Sc2In3AlN6 (P2/m)

The starting structure is that of ScN (Fm-3m), with 1/2 of the Sc replaced by In and 1/6 of the Sc replaced by Al in one ordered arrangement.

Structure relaxed by PBE in the program VASP. Relaxed separately: the machine-learned potential SevenNet-l3i5.

Computing times, on virtual CPUs of a shared server
Method | k-points | One run
PBE (VASP) | 5×8×3 | 4 min on 1 CPU
SevenNet-l3i5 | n/a | under 1 s on 1 CPU
One run is the wall time to compute the 12-atom cell from scratch, at fixed geometry with those k-points, plus any analysis of its bands, orbitals and charges, which differs between methods.

The crystal is monoclinic (P2/m). Its primitive cell in POSCAR format:
Sc2In3AlN6
1.0
5.5851 0 -0.0114
0 3.2203 0
-0.0162 0 7.8832
N Al Sc In
6 1 2 3
Direct
0.6926 0 0.1631
0 0 0.5
0.3074 0 0.8369
0.1492 0.5 0.1505
0.5 0.5 0.5
0.8508 0.5 0.8495
0 0 0
0.8361 0.5 0.3286
0.1639 0.5 0.6714
0.3298 0 0.3307
0.6702 0 0.6693
0.5 0.5 0

Sc has 6 N at 2.22 to 2.32 Å; Al has 6 N at 2.15 to 2.16 Å; In has 6 N at 2.28 to 2.42 Å.

Property | PBE | SevenNet-l3i5
Band gap (eV) | 0.77 | n/a
Formation energy (eV/atom) | −0.581 | −0.636
Volume per atom (Å³) | 11.82 | 11.82
Bulk modulus (GPa) | n/a | 181
Harmonic-mean electron mass (m_e) | 0.121 | n/a

In PBE the gap is indirect; the valence edge is mainly N p; the conduction edge is mainly In s and N s.

At 0 K, SevenNet-l3i5 finds no imaginary vibration in a supercell of 24 atoms.